NaNiCl3 (R-3)

NaNiCl3 was derived from NaMnCl3 (R-3) by replacing Mn by Ni.

Method
We optimised the atoms and lattice with plane-wave HSE06 in our DFT code, keeping the symmetry. We then ran PBEsol+U+SOC (VASP; U = 4.5 eV on Mn d, U = 5.3 eV on Ni d, U = 7.5 eV on Zn d) on the result. For comparison we relaxed it with r2SCAN (our DFT code).

Computing times, on virtual CPUs of a shared AMD EPYC server
Method | k-points | One run
HSE06 (our DFT code) | 5×5×5 | 1.9 min on 6 CPUs
r2SCAN (our DFT code) | 5×5×5 | 89 s on 1 CPU
PBEsol+U+SOC (VASP) | 5×5×5 | not given
SCAN (VASP) | 5×5×5 | not given
HISS (our DFT code) | 3×3×3 | 58 s on 2 CPUs
PBEsol+DMFT (w2dynamics) | 6×6×6 | not given
One run is the wall time to compute the 10-atom cell from scratch, at fixed geometry with those k-points, plus any analysis of its bands, orbitals and charges, which differs between methods. Semilocal runs correct the energies, forces and stresses of HISS (our DFT code) for a coarse k-mesh, and a single run's time leaves them out. DMFT's k-points and times are for primitive cells, which can have fewer atoms, and one run covers its bands and all the iterations of its loop.

Bulk NaNiCl3 was computed with parallel spins. At its relaxed geometry under PBEsol, the lower of two antiparallel starts ends within 15 meV per magnetic atom, so the true order is left open.

Properties
Property | HSE06 | r2SCAN | PBEsol+U+SOC
Band gap (eV) | 4.42 | 2.58 | 2.92
Formation energy (eV/atom) | −1.504 | −1.444 | n/a
Spin moment per atom (μB) | 0.40 | 0.40 | 0.40
Volume per atom (Å³) | 21.65 | 21.11 | n/a

WC in the program Quantum ESPRESSO disagrees on the band gap, giving 1.10 eV. PBEsol in our DFT code disagrees on the band gap, giving 1.15 eV. The Bethe-Salpeter method HSE06+BSE in the program VASP has no result, as its attraction between an electron and a hole came out nearly as large as the gap, or larger. Dynamical mean-field theory (PBEsol+DMFT in w2dynamics; U = 8.9 eV and J = 0.93 eV on Ni d; a static U of 4 eV on Cl p) describes the paramagnet at 600 K. Such results depend on U and J, and a gap is typically 0.6 eV off. The paramagnet is an insulator, whose states are 42% Ni d just below the gap and 93% just above. It has a gap of about 5.4 eV and unscreened d moments of up to 1.9 μB.

Stability
At 0 K, HSE06 finds no imaginary vibration at the zone centre.

Structure
The crystal is trigonal (R-3). Its primitive cell in POSCAR format:
NaNiCl3
1.0
-5.3442 3.6316 3.176
-1.0882 7.117 0
-5.3442 3.6316 -3.176
Na Cl Ni
2 6 2
Direct
0.8531 0.8531 0.8531
0.1469 0.1469 0.1469
0.4461 0.7067 0.0669
0.5539 0.2933 0.9331
0.7067 0.0669 0.4461
0.2933 0.9331 0.5539
0.0669 0.4461 0.7067
0.9331 0.5539 0.2933
0.6639 0.6639 0.6639
0.3361 0.3361 0.3361